Relaxed structures: Cu2HgSiSe4

In Cu2HgSiSe4, one Hg atom in 4 was replaced by Fe or Te. All runs used one cell of 32 atoms, in which the atoms and the lattice relaxed.

Cu2HgSiSe4 (Pmn21), relaxed in HSE12:
{"group": "Pmn2_1", "cell": {"a": 8.027, "b": 6.867, "c": 6.607}, "sites": [["Cu", "4b", 0.2478, 0.1752, 0.4995], ["Hg", "2a", 0, 0.3512, 0.9973], ["Se", "2a", 0, 0.3571, 0.3995], ["Se", "2a", 0, 0.7053, 0.8381], ["Se", "4b", 0.2267, 0.8397, 0.3675], ["Si", "2a", 0, 0.6776, 0.4924]]}

Fe substituting for Hg in Cu2HgSiSe4 (Pmn21), 1 in 4, spin-polarized, relaxed in r2SCAN:
32
Lattice="0 6.794 6.5614 0 -6.7809 6.5478 7.9728 -0.0065 -6.5546" pbc="T T T"
Cu 6.016 1.179 -3.34
Se 6.156 -1.048 -2.383
Cu 5.991 -1.198 0.013
Cu 1.966 -1.132 0.013
Si 3.981 2.192 0.036
Se 3.96 -2.364 0.603
Se 5.918 -5.618 0.807
Se 2.054 1.169 0.814
Se 5.773 1.042 0.935
Cu 1.956 1.186 3.214
Hg 3.98 -2.381 3.263
Cu 6.039 1.205 3.322
Hg 3.992 4.406 3.27
Si 0 -2.193 3.374
Se 0 2.372 3.933
Se 6.169 -1.071 4.158
Se 1.817 -1.042 4.172
Se 1.804 5.717 4.165
Se 4.003 -4.837 4.293
Se 3.97 1.95 4.3
Fe 0 -4.396 6.603
Cu 1.982 -1.192 6.568
Cu 6.007 -1.125 6.567
Si 3.992 2.198 6.591
Hg 0 2.347 6.587
Se 4.012 -2.357 7.158
Se 0 -2.137 7.541
Se 2.2 1.048 7.489
Se 0 4.788 7.637
Si 0 -2.197 9.861
Cu 1.934 1.212 9.876
Se 0 2.412 10.67

Fe substituting for Hg in Cu2HgSiSe4 (Pmn21), 1 in 4, spin-polarized, relaxed in PBEsol:
32
Lattice="0 6.7381 6.5007 0 -6.7326 6.495 7.8993 -0.0028 -6.4979" pbc="T T T"
Cu 5.96 1.171 -3.325
Se 6.082 -1.021 -2.358
Cu 5.941 -1.188 0.014
Cu 1.952 -1.115 0.017
Si 3.938 2.178 0.039
Se 3.927 -2.317 0.606
Se 5.911 -5.577 0.797
Se 1.988 1.159 0.799
Se 5.737 1.02 0.938
Hg 3.944 -2.374 3.244
Cu 1.939 1.174 3.173
Hg 3.955 4.362 3.247
Cu 5.998 1.195 3.296
Si 0 -2.184 3.351
Se 0 2.327 3.901
Se 6.097 -1.051 4.131
Se 1.817 -1.019 4.14
Se 1.803 5.684 4.134
Se 3.963 -4.815 4.234
Se 3.936 1.92 4.237
Fe 0 -4.369 6.548
Cu 1.958 -1.185 6.512
Cu 5.947 -1.112 6.515
Si 3.961 2.181 6.537
Hg 0 2.331 6.529
Se 3.973 -2.314 7.104
Se 0 -2.153 7.435
Se 2.163 1.022 7.435
Se 0 4.754 7.547
Si 0 -2.191 9.769
Cu 1.901 1.198 9.794
Se 0 2.366 10.619

Fe substituting for Hg in Cu2HgSiSe4 (Pmn21), 1 in 4, spin-polarized, relaxed in HSE06:
32
Lattice="0 6.8543 6.5862 0 -6.8457 6.5773 8 -0.0043 -6.5817" pbc="T T T"
Cu 6.038 1.201 -3.343
Se 6.178 -1.077 -2.417
Cu 1.98 -1.165 0.006
Cu 6.002 -1.216 0.006
Si 3.996 2.217 0.037
Se 3.978 -2.424 0.638
Se 5.907 -5.677 0.804
Se 2.093 1.173 0.809
Se 5.792 1.072 0.904
Cu 1.962 1.205 3.239
Hg 3.995 -2.407 3.297
Cu 6.053 1.221 3.327
Hg 4.005 4.443 3.301
Si 0 -2.213 3.379
Se 0 2.428 3.973
Se 1.822 -1.072 4.165
Se 6.19 -1.096 4.151
Se 1.81 5.754 4.155
Se 4.015 -4.847 4.329
Se 3.985 2.003 4.333
Fe 0 -4.435 6.641
Cu 1.998 -1.212 6.588
Cu 6.02 -1.161 6.588
Si 4.004 2.222 6.619
Hg 0 2.372 6.63
Se 4.022 -2.419 7.22
Se 2.208 1.076 7.486
Se 0 -2.15 7.603
Se 0 4.804 7.674
Si 0 -2.224 9.908
Cu 1.947 1.225 9.909
Se 0 2.465 10.694

Fe substituting for Hg in Cu2HgSiSe4 (Pmn21), 1 in 4, spin-polarized, relaxed in HSE12:
32
Lattice="0 6.8551 6.5821 0 -6.8472 6.574 7.9904 -0.0039 -6.578" pbc="T T T"
Cu 6.03 1.202 -3.337
Se 6.172 -1.082 -2.42
Cu 1.98 -1.169 0.005
Cu 5.993 -1.216 0.005
Si 3.992 2.218 0.037
Se 3.975 -2.433 0.644
Se 5.891 -5.68 0.804
Se 2.1 1.171 0.808
Se 5.785 1.077 0.897
Cu 1.961 1.206 3.241
Hg 3.99 -2.405 3.298
Cu 6.044 1.22 3.322
Hg 4 4.447 3.302
Si 0 -2.213 3.374
Se 0 2.437 3.975
Se 6.184 -1.1 4.144
Se 1.807 5.751 4.148
Se 1.818 -1.078 4.158
Se 4.009 -4.839 4.332
Se 3.981 2.013 4.336
Fe 0 -4.438 6.639
Cu 1.998 -1.212 6.583
Cu 6.01 -1.165 6.583
Si 3.999 2.222 6.615
Hg 0 2.371 6.627
Se 4.016 -2.429 7.223
Se 2.205 1.081 7.475
Se 0 -2.147 7.606
Se 0 4.798 7.671
Si 0 -2.224 9.903
Cu 1.947 1.224 9.9
Se 0 2.472 10.682

Te substituting for Hg in Cu2HgSiSe4 (Pmn21), 1 in 4, spin-polarized, relaxed in r2SCAN:
32
Lattice="0 6.7593 6.6627 0 -6.8054 6.7101 8.0672 0.0231 -6.6864" pbc="T T T"
Cu 6.026 1.219 -3.35
Se 6.235 -1.079 -2.526
Cu 6.215 -1.545 -0.142
Cu 2.103 -1.161 0.125
Si 4.011 2.106 0.083
Se 4.079 -2.426 0.674
Se 5.849 0.971 0.858
Se 5.865 -5.709 0.979
Se 2.203 1.073 0.956
Hg 4.127 -2.438 3.34
Si 0 -2.204 3.259
Cu 6.025 1.11 3.284
Cu 2.041 1.196 3.336
Hg 3.94 4.344 3.316
Se 0 2.363 3.984
Se 1.832 -1.102 4.161
Se 6.196 -1.065 4.421
Se 4.058 1.922 4.44
Se 1.871 5.718 4.397
Se 4.009 -4.86 4.463
Te 0 -3.523 6.39
Cu 1.852 -1.568 6.545
Hg 0 2.241 6.699
Cu 5.964 -1.184 6.811
Si 4.057 2.083 6.77
Se 3.988 -2.449 7.36
Se 2.218 0.948 7.544
Se 0 4.775 7.649
Se 0 -1.423 8.18
Cu 2.042 1.087 9.971
Si 0 -2.178 10.337
Se 0 2.294 10.45

Te substituting for Hg in Cu2HgSiSe4 (Pmn21), 1 in 4, spin-polarized, relaxed in PBEsol (doubtful):
32
Lattice="0 6.6891 6.6125 0 -6.7161 6.6407 8.0066 0.0135 -6.6266" pbc="T T T"
Cu 5.99 1.196 -3.34
Se 6.165 -1.053 -2.502
Cu 6.135 -1.465 -0.118
Cu 2.069 -1.111 0.137
Si 3.98 2.084 0.07
Se 4.029 -2.365 0.661
Se 5.891 -5.587 0.941
Se 5.809 0.906 0.856
Se 2.116 1.115 0.926
Hg 4.075 -2.406 3.305
Si 0 -2.21 3.267
Cu 5.974 1.062 3.253
Cu 2.016 1.183 3.287
Hg 3.932 4.296 3.291
Se 0 2.277 3.991
Se 1.841 -1.067 4.125
Se 3.982 -4.824 4.378
Se 6.128 -1.059 4.39
Se 4.025 1.879 4.364
Se 1.878 5.644 4.376
Te 0 -3.415 6.292
Cu 1.871 -1.479 6.509
Si 4.026 2.07 6.697
Hg 0 2.235 6.688
Cu 5.938 -1.124 6.764
Se 3.977 -2.378 7.288
Se 2.198 0.893 7.483
Se 0 4.735 7.587
Se 0 -1.383 8.106
Cu 2.033 1.049 9.88
Si 0 -2.173 10.263
Se 0 2.204 10.345

Te substituting for Hg in Cu2HgSiSe4 (Pmn21), 1 in 4, spin-polarized, relaxed in HSE06:
32
Lattice="0 6.8257 6.6851 0 -6.8453 6.7054 8.0916 0.0098 -6.6952" pbc="T T T"
Cu 6.047 1.227 -3.353
Se 6.259 -1.126 -2.537
Cu 6.203 -1.543 -0.134
Cu 2.108 -1.172 0.118
Si 4.038 2.134 0.091
Se 4.084 -2.472 0.702
Se 5.885 1.007 0.839
Se 5.871 -5.732 0.94
Se 2.221 1.104 0.929
Si 0 -2.218 3.269
Cu 6.033 1.127 3.29
Cu 2.044 1.217 3.342
Hg 4.133 -2.464 3.362
Hg 3.958 4.371 3.352
Se 0 2.425 4.007
Se 1.832 -1.136 4.159
Se 6.219 -1.089 4.39
Se 1.873 5.746 4.38
Se 4.028 -4.865 4.478
Se 4.063 1.971 4.468
Te 0 -3.586 6.398
Cu 1.889 -1.553 6.562
Hg 0 2.305 6.707
Cu 5.984 -1.181 6.814
Si 4.054 2.125 6.786
Se 4.008 -2.482 7.397
Se 2.206 0.997 7.534
Se 0 4.806 7.687
Se 0 -1.449 8.15
Cu 2.059 1.117 9.985
Si 0 -2.172 10.319
Se 0 2.365 10.51

Te substituting for Hg in Cu2HgSiSe4 (Pmn21), 1 in 4, spin-polarized, relaxed in HSE12:
32
Lattice="0 6.8281 6.682 0 -6.843 6.6974 8.0789 0.0075 -6.6897" pbc="T T T"
Cu 6.039 1.225 -3.351
Se 6.252 -1.134 -2.535
Cu 6.179 -1.528 -0.129
Cu 2.103 -1.172 0.115
Si 4.034 2.137 0.091
Se 4.075 -2.479 0.706
Se 5.878 1.014 0.835
Se 5.857 -5.729 0.932
Se 2.222 1.107 0.925
Si 0 -2.218 3.266
Cu 6.019 1.128 3.288
Cu 2.04 1.218 3.339
Hg 4.122 -2.46 3.361
Hg 3.957 4.376 3.354
Se 0 2.434 4.009
Se 1.827 -1.141 4.155
Se 6.21 -1.093 4.379
Se 1.869 5.742 4.371
Se 4.024 -4.855 4.477
Se 4.055 1.981 4.469
Te 0 -3.601 6.394
Cu 1.9 -1.536 6.561
Hg 0 2.309 6.701
Cu 5.976 -1.179 6.804
Si 4.045 2.129 6.78
Se 4.004 -2.487 7.396
Se 2.201 1.006 7.525
Se 0 4.801 7.687
Se 0 -1.47 8.135
Cu 2.06 1.12 9.978
Si 0 -2.169 10.306
Se 0 2.375 10.505
